Relaxed structures: U3Bi4

The amount of Pb in U3Bi4 was varied, by putting it in place of one Bi atom in cells of 28 and 14 atoms. In each cell the atoms and the lattice relaxed.

U3Bi4 (I-43d), spin-polarized, relaxed in MS0 (VASP):
{"group": "I-43d", "cell": {"a": 9.309}, "sites": [["Bi", "16c", 0.0793, 0.0793, 0.0793], ["U", "12a", 0, 0.25, 0.375]]}

Pb substituting for Bi in U3Bi4 (I-43d), 6.25% Pb, spin-polarized, relaxed in PBEsol (our DFT code):
{"group": "R3", "cell": {"a": 13.02, "c": 15.993}, "sites": [["Bi", "3a", 0, 0, 0.171], ["Bi", "3a", 0, 0, 0.4208], ["Bi", "3a", 0, 0, 0.9218], ["Bi", "9b", 0.0513, 0.6046, 0.0251], ["Bi", "9b", 0.0525, 0.6042, 0.5263], ["Bi", "9b", 0.0532, 0.4469, 0.776], ["Bi", "9b", 0.0572, 0.4507, 0.2781], ["Pb", "3a", 0, 0, 0.6703], ["U", "9b", 0.1651, 0.7084, 0.2058], ["U", "9b", 0.1659, 0.7077, 0.7082], ["U", "9b", 0.1663, 0.4585, 0.9584], ["U", "9b", 0.167, 0.4571, 0.4608]]}

Pb substituting for Bi in U3Bi4 (I-43d), 12.5% Pb, spin-polarized, relaxed in PBEsol (our DFT code):
{"group": "R3", "cell": {"a": 13.01, "c": 8.009}, "sites": [["Bi", "3a", 0, 0, 0.157], ["Bi", "9b", 0.0512, 0.4476, 0.9502], ["Bi", "9b", 0.0581, 0.6077, 0.4442], ["Pb", "3a", 0, 0, 0.6593], ["U", "9b", 0.1641, 0.4564, 0.589], ["U", "9b", 0.1663, 0.7094, 0.0778]]}
